Computed properties of Ca3Mg4Sc (P4/mmm)

The starting structure is a calculated one from the Alexandria database (agm005995068).

Method
r2SCAN: meta-GGA DFT (our DFT code), gave the structure
HSE06: hybrid DFT (our DFT code), at the r2SCAN geometry
PBEsol: plane-wave DFT (our DFT code), relaxed for itself
PET-OMAD-S: machine-learned potential, relaxed for itself

Computing times, on virtual CPUs of a shared AMD EPYC server
Method | k-points | One run
r2SCAN (our DFT code) | 10×10×3 | 52 s on 1 CPU
r2SCAN (VASP) | 10×10×3 | not given
PBEsol (our DFT code) | 10×10×3 | 31 s on 1 CPU
MS-B86bl (VASP) | 10×10×3 | not given
r2SCAN+D3(BJ) (our DFT code) | 10×10×3 | 55 s on 1 CPU
HSE06 (our DFT code) | 10×10×3 | 45 s on 8 CPUs
PET-OMAD-S | n/a | under 1 s on 1 CPU
One run is the wall time to compute the 8-atom cell from scratch, at fixed geometry with those k-points, plus any analysis of its bands, orbitals and charges, which differs between methods.

HSE06 tends to make a metal's bands too wide and its moments too large, so a GGA is often nearer to measurement. The density of states is a broadened average over interpolated bands, and can be 20% or more from the value at the Fermi level itself.

Structure
The crystal is tetragonal, P4/mmm (No. 123), with a = 3.847 Å, c = 15.710 Å. Its sites are Mg 2h (1/2, 1/2, 0.1309), 2h (1/2, 1/2, 0.3963); Ca 1a (0, 0, 0), 2g (0, 0, 0.2636); Sc 1b (0, 0, 1/2).

Properties
Property | Method and value
Formation energy (eV/atom) | r2SCAN gives −0.057, PBEsol gives −0.058, PET-OMAD-S gives −0.057
Volume per atom (Å³) | r2SCAN gives 29.06, PBEsol gives 28.10, PET-OMAD-S gives 27.95
Bulk modulus (GPa) | PBEsol gives 31, PET-OMAD-S gives 30
Density of states at E_F (states/eV per atom) | r2SCAN gives 0.84, HSE06 gives 0.69, PBEsol gives 0.95
Highest phonon at Γ (cm⁻¹) | PBEsol gives 229, PET-OMAD-S gives 222

It has no band gap in r2SCAN. It has none in HSE06 either.

Stability
At 0 K, PBEsol finds no imaginary vibration at the zone centre.